Crystal record: Y2SbBi (R-3m)

Y2SbBi was derived from La2SbBi (R-3m; itself made from LaBi by substitution) by replacing La by Y.

Method
The geometry is from PBEsol (VASP, 500 eV cutoff) under symmetry constraints. Values from the machine-learned potential PET-OMat-S follow a separate relaxation.

Computing times, on virtual CPUs of a shared server
Method | k-points | One run
PBEsol (VASP) | 9×9×9 | 78 s on 2 CPUs
PET-OMat-S | n/a | under 1 s on 1 CPU
One run is the wall time to compute the 4-atom cell from scratch, at fixed geometry with those k-points, plus any analysis of its bands, orbitals and charges, which differs between methods.

The density of states is a broadened average over interpolated bands, and can be 20% or more from the value at the Fermi level itself. The Fermi velocity is from interpolated bands, which at times puts it 10 to 20% too low.

Properties
Property | PBEsol | PET-OMat-S
Formation energy (eV/atom) | −1.080 | −1.023
Volume per atom (Å³) | 29.45 | 30.84
Bulk modulus (GPa) | n/a | 53
Density of states at E_F (states/eV per atom) | 0.16 | n/a
Mean Fermi velocity (10⁵ m/s) | 7.3 | n/a

It has no band gap in PBEsol, and the states at the Fermi level are mainly Y d and Bi p.

Stability
At 0 K, PET-OMat-S finds no imaginary vibration in a supercell of 16 atoms.

Structure
The crystal is trigonal (R-3m). Its primitive cell in POSCAR format:
Y2SbBi
1.0
2.1826 -3.7804 0
2.1826 3.7804 0
-2.1826 1.2601 7.1389
Sb Y Bi
1 2 1
Direct
0 0.5 0.5
0.4962 0.2481 0.7443
0.5038 0.7519 0.2557
0 0 0